Relaxed structures: Li3NbO4

In Li3NbO4, one Nb atom in 4 was replaced by Al or Ga. All runs used one cell of 32 atoms, in which the atoms and the lattice relaxed.

Li3NbO4 (I-43m), relaxed in r2SCANh:
{"group": "I-43m", "cell": {"a": 8.375}, "sites": [["Li", "24g", 0.1059, 0.379, 0.379], ["Nb", "8c", 0.1407, 0.1407, 0.1407], ["O", "8c", 0.1133, 0.1133, 0.8867], ["O", "24g", 0.123, 0.123, 0.3625]]}

Al substituting for Nb in Li3NbO4 (I-43m), 1 in 4, spin-polarized, relaxed in HSE06:
{"group": "R3m", "cell": {"a": 11.785, "c": 7.238}, "sites": [["Al", "3a", 0, 0, 0.7588], ["Li", "9b", 0.0904, 0.1808, 0.4319], ["Li", "9b", 0.1709, 0.3419, 0.0944], ["Li", "18c", 0.0818, 0.4107, 0.4061], ["Nb", "9b", 0.1862, 0.0931, 0.0918], ["O", "3a", 0, 0, 0.2232], ["O", "9b", 0.0745, 0.149, 0.921], ["O", "9b", 0.1429, 0.0714, 0.5954], ["O", "9b", 0.173, 0.3459, 0.5829], ["O", "18c", 0.0908, 0.4222, 0.9049]]}

Al substituting for Nb in Li3NbO4 (I-43m), 1 in 4, spin-polarized, relaxed in PBEsol:
{"group": "R3m", "cell": {"a": 11.76, "c": 7.21}, "sites": [["Al", "3a", 0, 0, 0.7503], ["Li", "9b", 0.0889, 0.1777, 0.4303], ["Li", "9b", 0.1732, 0.3464, 0.0995], ["Li", "18c", 0.0834, 0.4112, 0.4046], ["Nb", "9b", 0.1862, 0.0931, 0.0908], ["O", "3a", 0, 0, 0.2265], ["O", "9b", 0.0748, 0.1495, 0.9197], ["O", "9b", 0.1481, 0.074, 0.5969], ["O", "9b", 0.1717, 0.3435, 0.582], ["O", "18c", 0.0901, 0.4222, 0.9062]]}

Al substituting for Nb in Li3NbO4 (I-43m), 1 in 4, spin-polarized, relaxed in r2SCAN:
{"group": "R3m", "cell": {"a": 11.791, "c": 7.222}, "sites": [["Al", "3a", 0, 0, 0.7548], ["Li", "9b", 0.0902, 0.1805, 0.4308], ["Li", "9b", 0.1723, 0.3446, 0.0979], ["Li", "18c", 0.0824, 0.4109, 0.4052], ["Nb", "9b", 0.1865, 0.0932, 0.0915], ["O", "3a", 0, 0, 0.2262], ["O", "9b", 0.0746, 0.1491, 0.9195], ["O", "9b", 0.1453, 0.0727, 0.596], ["O", "9b", 0.1723, 0.3446, 0.5816], ["O", "18c", 0.0899, 0.4218, 0.906]]}

Al substituting for Nb in Li3NbO4 (I-43m), 1 in 4, spin-polarized, relaxed in r2SCAN+D3(BJ):
{"group": "R3m", "cell": {"a": 11.71, "c": 7.175}, "sites": [["Al", "3a", 0, 0, 0.7539], ["Li", "9b", 0.0902, 0.1803, 0.4299], ["Li", "9b", 0.1726, 0.3451, 0.0987], ["Li", "18c", 0.0826, 0.4109, 0.4049], ["Nb", "9b", 0.1871, 0.0935, 0.0918], ["O", "3a", 0, 0, 0.2279], ["O", "9b", 0.075, 0.15, 0.9188], ["O", "9b", 0.146, 0.073, 0.5948], ["O", "9b", 0.1717, 0.3434, 0.5813], ["O", "18c", 0.089, 0.4212, 0.9071]]}

Al substituting for Nb in Li3NbO4 (I-43m), 1 in 4, spin-polarized, relaxed in r2SCANh:
{"group": "R3m", "cell": {"a": 11.761, "c": 7.214}, "sites": [["Al", "3a", 0, 0, 0.7571], ["Li", "9b", 0.0905, 0.1809, 0.431], ["Li", "9b", 0.1715, 0.343, 0.0961], ["Li", "18c", 0.0821, 0.4107, 0.4053], ["Nb", "9b", 0.1867, 0.0933, 0.0919], ["O", "3a", 0, 0, 0.2251], ["O", "9b", 0.0746, 0.1492, 0.9201], ["O", "9b", 0.1439, 0.072, 0.5954], ["O", "9b", 0.1724, 0.3449, 0.5823], ["O", "18c", 0.09, 0.4218, 0.9059]]}

Ga substituting for Nb in Li3NbO4 (I-43m), 1 in 4, spin-polarized, relaxed in HSE06:
{"group": "R3m", "cell": {"a": 11.8, "c": 7.312}, "sites": [["Ga", "3a", 0, 0, 0.7588], ["Li", "9b", 0.0902, 0.1805, 0.4313], ["Li", "9b", 0.1683, 0.3367, 0.0885], ["Li", "18c", 0.0815, 0.4088, 0.4065], ["Nb", "9b", 0.1869, 0.0935, 0.0941], ["O", "3a", 0, 0, 0.2218], ["O", "9b", 0.0765, 0.1531, 0.9279], ["O", "9b", 0.1472, 0.0736, 0.5891], ["O", "9b", 0.1731, 0.3463, 0.5854], ["O", "18c", 0.0905, 0.4218, 0.9053]]}

Ga substituting for Nb in Li3NbO4 (I-43m), 1 in 4, spin-polarized, relaxed in PBEsol:
{"group": "R3m", "cell": {"a": 11.771, "c": 7.276}, "sites": [["Ga", "3a", 0, 0, 0.7473], ["Li", "9b", 0.0889, 0.1778, 0.4296], ["Li", "9b", 0.1712, 0.3424, 0.0951], ["Li", "18c", 0.0832, 0.4094, 0.4042], ["Nb", "9b", 0.1868, 0.0934, 0.0926], ["O", "3a", 0, 0, 0.2264], ["O", "9b", 0.0766, 0.1533, 0.927], ["O", "9b", 0.1538, 0.0769, 0.5911], ["O", "9b", 0.1718, 0.3436, 0.5844], ["O", "18c", 0.09, 0.4216, 0.9069]]}

Ga substituting for Nb in Li3NbO4 (I-43m), 1 in 4, spin-polarized, relaxed in r2SCAN:
{"group": "R3m", "cell": {"a": 11.799, "c": 7.298}, "sites": [["Ga", "3a", 0, 0, 0.7546], ["Li", "9b", 0.0902, 0.1805, 0.4299], ["Li", "9b", 0.1699, 0.3398, 0.0924], ["Li", "18c", 0.0823, 0.4094, 0.4059], ["Nb", "9b", 0.1872, 0.0936, 0.0935], ["O", "3a", 0, 0, 0.2248], ["O", "9b", 0.0766, 0.1533, 0.9263], ["O", "9b", 0.1498, 0.0749, 0.5898], ["O", "9b", 0.1725, 0.3449, 0.5838], ["O", "18c", 0.0896, 0.4213, 0.9064]]}

Ga substituting for Nb in Li3NbO4 (I-43m), 1 in 4, spin-polarized, relaxed in r2SCAN+D3(BJ):
{"group": "R3m", "cell": {"a": 11.719, "c": 7.248}, "sites": [["Ga", "3a", 0, 0, 0.7535], ["Li", "9b", 0.0903, 0.1806, 0.4292], ["Li", "9b", 0.1702, 0.3404, 0.0932], ["Li", "18c", 0.0826, 0.4095, 0.4055], ["Nb", "9b", 0.1878, 0.0939, 0.0939], ["O", "3a", 0, 0, 0.2265], ["O", "9b", 0.0771, 0.1542, 0.9258], ["O", "9b", 0.1504, 0.0752, 0.5885], ["O", "9b", 0.1719, 0.3439, 0.5834], ["O", "18c", 0.0886, 0.4207, 0.9075]]}

Ga substituting for Nb in Li3NbO4 (I-43m), 1 in 4, spin-polarized, relaxed in r2SCANh:
{"group": "R3m", "cell": {"a": 11.775, "c": 7.282}, "sites": [["Ga", "3a", 0, 0, 0.7568], ["Li", "9b", 0.0905, 0.181, 0.4305], ["Li", "9b", 0.1692, 0.3384, 0.0909], ["Li", "18c", 0.082, 0.4092, 0.4058], ["Nb", "9b", 0.1874, 0.0937, 0.094], ["O", "3a", 0, 0, 0.2237], ["O", "9b", 0.0766, 0.1532, 0.9266], ["O", "9b", 0.1483, 0.0741, 0.5892], ["O", "9b", 0.1727, 0.3453, 0.5845], ["O", "18c", 0.0897, 0.4213, 0.9063]]}
